Relaxed structures: Mg2GaSbN4

The Ga and Sb atoms of Mg2GaSbN4 were arranged in different patterns on the sites that they share. All patterns used one cell of 16 atoms with 4 of these sites, and the atoms and the lattice relaxed.

Mg2GaSbN4 (Pmn21), relaxed in PBEsol (VASP):
{"group": "Pmn2_1", "cell": {"a": 6.551, "b": 5.885, "c": 5.344}, "sites": [["Ga", "2a", 0, 0.6622, 0.5042], ["Mg", "4b", 0.2497, 0.8344, 0.9994], ["N", "2a", 0, 0.3505, 0.38], ["N", "2a", 0, 0.658, 0.8686], ["N", "4b", 0.2472, 0.8251, 0.3926], ["Sb", "2a", 0, 0.3427, 0.0046]]}

Mg2GaSbN4 (Pmn21), relaxed in BEEF-vdW (VASP):
{"group": "Pmn2_1", "cell": {"a": 6.632, "b": 5.927, "c": 5.412}, "sites": [["Ga", "2a", 0, 0.662, 0.5044], ["Mg", "4b", 0.2497, 0.8337, 0.0001], ["N", "2a", 0, 0.3479, 0.3785], ["N", "2a", 0, 0.6579, 0.8704], ["N", "4b", 0.2483, 0.8259, 0.3915], ["Sb", "2a", 0, 0.3417, 0.0049]]}

Mg2GaSbN4 (Pm), relaxed in HSE06 (VASP):
{"group": "Pm", "cell": {"a": 5.34, "b": 3.281, "c": 5.877, "beta": 90.06}, "sites": [["Ga", "1a", 0.509, 0, 0.3234], ["Mg", "1b", 0.5141, 0.5, 0.8409], ["Mg", "1b", 0.9974, 0.5, 0.1681], ["N", "1a", 0.1367, 0, 0.3408], ["N", "1a", 0.6266, 0, 0.65], ["N", "1b", 0.1147, 0.5, 0.8211], ["N", "1b", 0.6115, 0.5, 0.1761], ["Sb", "1a", 0.994, 0, 0.6458]]}

Mg2GaSbN4 (Pm), relaxed in PBEsol (VASP):
{"group": "Pm", "cell": {"a": 5.354, "b": 3.287, "c": 5.892, "beta": 90.09}, "sites": [["Ga", "1a", 0.5091, 0, 0.3237], ["Mg", "1b", 0.5138, 0.5, 0.8411], ["Mg", "1b", 0.9973, 0.5, 0.1678], ["N", "1a", 0.1383, 0, 0.3387], ["N", "1a", 0.6238, 0, 0.6494], ["N", "1b", 0.1166, 0.5, 0.8238], ["N", "1b", 0.6114, 0.5, 0.1764], ["Sb", "1a", 0.9936, 0, 0.6451]]}

Mg2GaSbN4 (Pm), relaxed in r2SCAN (VASP):
{"group": "Pm", "cell": {"a": 5.35, "b": 3.288, "c": 5.879, "beta": 90.05}, "sites": [["Ga", "1a", 0.509, 0, 0.3232], ["Mg", "1b", 0.5134, 0.5, 0.8407], ["Mg", "1b", 0.9976, 0.5, 0.168], ["N", "1a", 0.1367, 0, 0.3395], ["N", "1a", 0.6251, 0, 0.6506], ["N", "1b", 0.1163, 0.5, 0.8228], ["N", "1b", 0.6123, 0.5, 0.1754], ["Sb", "1a", 0.9936, 0, 0.6459]]}

Mg2GaSbN4 (Pm), relaxed in BEEF-vdW (VASP):
{"group": "Pm", "cell": {"a": 5.424, "b": 3.326, "c": 5.939, "beta": 90.02}, "sites": [["Ga", "1a", 0.5088, 0, 0.3227], ["Mg", "1b", 0.5134, 0.5, 0.8402], ["Mg", "1b", 0.9961, 0.5, 0.1685], ["N", "1a", 0.136, 0, 0.3387], ["N", "1a", 0.6259, 0, 0.6516], ["N", "1b", 0.1176, 0.5, 0.824], ["N", "1b", 0.6126, 0.5, 0.1744], ["Sb", "1a", 0.9935, 0, 0.6459]]}

Mg2GaSbN4 (Pmc21), relaxed in PBEsol (VASP):
{"group": "Pmc2_1", "cell": {"a": 6.595, "b": 5.874, "c": 5.357}, "sites": [["Ga", "2a", 0, 0.3545, 0.0065], ["Mg", "4c", 0.2353, 0.1684, 0.4937], ["N", "2a", 0, 0.35, 0.3616], ["N", "2b", 0.5, 0.3443, 0.3745], ["N", "4c", 0.2459, 0.173, 0.8864], ["Sb", "2b", 0.5, 0.3261, 0.9931]]}

Mg2GaSbN4 (Pmc21), relaxed in BEEF-vdW (VASP):
{"group": "Pmc2_1", "cell": {"a": 6.683, "b": 5.92, "c": 5.422}, "sites": [["Ga", "2a", 0, 0.355, 0.0089], ["Mg", "4c", 0.2362, 0.1685, 0.4937], ["N", "2a", 0, 0.3471, 0.3644], ["N", "2b", 0.5, 0.3442, 0.3727], ["N", "4c", 0.2475, 0.1726, 0.8852], ["Sb", "2b", 0.5, 0.3258, 0.9921]]}
